Relaxed structures: La2W3O12

In La2W3O12, a fraction x of the La atoms was replaced by Lu. Every composition used one cell of 34 atoms with 4 of these sites, and the atoms and the lattice relaxed.

La2W3O12 (C2/c), relaxed in r2SCAN (VASP):
{"group": "C2/c", "cell": {"a": 7.924, "b": 11.839, "c": 11.723, "beta": 109.58}, "sites": [["La", "8f", 0.1816, 0.1263, 0.5961], ["O", "8f", 0.0127, 0.0401, 0.3864], ["O", "8f", 0.0697, 0.3004, 0.4616], ["O", "8f", 0.1169, 0.2125, 0.9275], ["O", "8f", 0.1359, 0.462, 0.9399], ["O", "8f", 0.1916, 0.2045, 0.2802], ["O", "8f", 0.2214, 0.4225, 0.1904], ["W", "4e", 0, 0.1176, 0.25], ["W", "8f", 0.1534, 0.3536, 0.0457]]}

La2W3O12 (C2/c), relaxed in PBEsol (VASP):
{"group": "C2/c", "cell": {"a": 7.905, "b": 11.745, "c": 11.683, "beta": 109.75}, "sites": [["La", "8f", 0.1808, 0.1264, 0.595], ["O", "8f", 0.0124, 0.0394, 0.3877], ["O", "8f", 0.0708, 0.3006, 0.4615], ["O", "8f", 0.1158, 0.2124, 0.9286], ["O", "8f", 0.135, 0.4635, 0.9399], ["O", "8f", 0.1921, 0.2047, 0.281], ["O", "8f", 0.2253, 0.4222, 0.192], ["W", "4e", 0, 0.1166, 0.25], ["W", "8f", 0.1533, 0.3536, 0.0458]]}

La3LuW6O24 (P1), relaxed in PBEsol (VASP):
34
Lattice="3.9078 -5.7937 -0.0069 3.8944 5.7848 -0.0254 -3.8952 -0.0126 10.8968" pbc="T T T"
O 3.243 -2.323 0.449
W 4.963 -1.662 0.523
O 2.66 0.421 0.517
O 2.733 3.301 0.794
La 1.071 -1.45 1.059
O 3.407 -5.356 1.233
O 4.968 -0.813 2.115
O 1.526 -3.463 2.372
W 2.932 -4.464 2.752
O 4.308 -3.385 3.018
O 0.89 -0.927 3.425
O 2.516 -5.262 4.341
La 4.78 -1.464 4.439
O 3.163 0.383 4.77
O 3.067 3.306 4.755
W 0.893 -1.708 5.049
O 2.635 -2.36 5.101
O 1.141 2.193 5.876
W 2.904 1.629 5.985
O 0.554 -0.414 6.195
O 0.777 -3.418 6.273
Lu -0.956 1.487 6.435
O 1.463 5.393 6.643
O 2.943 0.735 7.542
O -0.399 3.396 7.699
W 0.999 4.409 8.1
O 2.411 3.352 8.332
O -0.958 0.948 8.62
O 0.593 5.29 9.638
La 2.906 1.449 9.816
O 1.227 -3.277 10.002
O 1.317 -0.406 10.227
W -0.99 1.71 10.252
O 0.731 2.382 10.347

LaLuW3O12 (Cc), relaxed in PBEsol (VASP):
{"group": "Cc", "cell": {"a": 7.716, "b": 11.457, "c": 11.376, "beta": 109.58}, "sites": [["La", "4a", 0.322, 0.3742, 0.4079], ["Lu", "4a", 0.1758, 0.1283, 0.5934], ["O", "4a", 0, 0.0321, 0.1132], ["O", "4a", 0.0268, 0.0488, 0.3968], ["O", "4a", 0.0721, 0.2913, 0.461], ["O", "4a", 0.1139, 0.2182, 0.9303], ["O", "4a", 0.128, 0.4682, 0.9401], ["O", "4a", 0.1899, 0.214, 0.2635], ["O", "4a", 0.2318, 0.4422, 0.1982], ["O", "4a", 0.2731, 0.0845, 0.7999], ["O", "4a", 0.2994, 0.2962, 0.7073], ["O", "4a", 0.3551, 0.0357, 0.0609], ["O", "4a", 0.3903, 0.2929, 0.0782], ["O", "4a", 0.4213, 0.1904, 0.5429], ["W", "4a", 0.0019, 0.1183, 0.2481], ["W", "4a", 0.1536, 0.3606, 0.0547], ["W", "4a", 0.3449, 0.1486, 0.9536]]}

LaLu3W6O24 (P1), relaxed in PBEsol (VASP):
34
Lattice="3.8036 -5.6163 -0.0568 3.7927 5.6088 -0.0294 -3.8668 0.0295 10.7238" pbc="T T T"
O 3.005 -2.279 0.418
W 4.741 -1.615 0.507
O 2.475 0.319 0.714
O 2.66 3.228 0.79
Lu 0.951 -1.44 0.948
O 3.227 -5.129 1.051
O 4.743 -0.795 2.107
O 1.41 -3.205 2.358
W 2.823 -4.266 2.598
O 4.253 -3.266 2.931
O 0.913 -0.695 3.05
O 2.383 -5.213 4.089
Lu 4.725 -1.429 4.273
O 3.027 3.234 4.388
W 0.934 -1.576 4.621
O 3.241 0.363 4.645
O 2.651 -2.241 4.741
W 2.912 1.619 5.84
O 1.221 2.349 5.751
O 0.753 -0.33 5.851
O 0.754 -3.123 6.114
La -0.891 1.408 6.369
O 1.327 5.1 6.445
O 2.903 0.848 7.486
O -0.484 3.311 7.81
W 0.903 4.381 8.078
O 2.255 3.301 8.44
O -1.192 0.67 8.652
O 0.36 5.188 9.637
Lu 2.709 1.433 9.693
O 1.001 -3.241 9.914
O 1.164 -0.336 10.022
W -1.094 1.58 10.22
O 0.64 2.217 10.288

Lu2W3O12 (C2/c), relaxed in r2SCAN (VASP) (doubtful: two programs disagree under PBEsol):
{"group": "C2/c", "cell": {"a": 7.528, "b": 11.183, "c": 11.184, "beta": 109.04}, "sites": [["Lu", "8f", 0.1661, 0.1234, 0.5921], ["O", "8f", 0.0519, 0.2801, 0.9389], ["O", "8f", 0.0647, 0.4622, 0.4222], ["O", "8f", 0.1302, 0.0482, 0.9574], ["O", "8f", 0.1313, 0.2078, 0.3962], ["O", "8f", 0.1723, 0.0383, 0.2213], ["O", "8f", 0.2218, 0.3146, 0.2046], ["W", "4e", 0, 0.1315, 0.25], ["W", "8f", 0.1476, 0.3903, 0.0541]]}

Lu2W3O12 (C2/c), relaxed in PBEsol (VASP) (doubtful: two programs disagree under PBEsol):
{"group": "C2/c", "cell": {"a": 7.506, "b": 11.095, "c": 11.153, "beta": 108.87}, "sites": [["Lu", "8f", 0.1664, 0.1235, 0.5917], ["O", "8f", 0.0528, 0.2791, 0.9384], ["O", "8f", 0.066, 0.4628, 0.4229], ["O", "8f", 0.1294, 0.0481, 0.9573], ["O", "8f", 0.1327, 0.2081, 0.3976], ["O", "8f", 0.1722, 0.0379, 0.2213], ["O", "8f", 0.218, 0.3134, 0.2056], ["W", "4e", 0, 0.1331, 0.25], ["W", "8f", 0.1479, 0.3902, 0.0543]]}
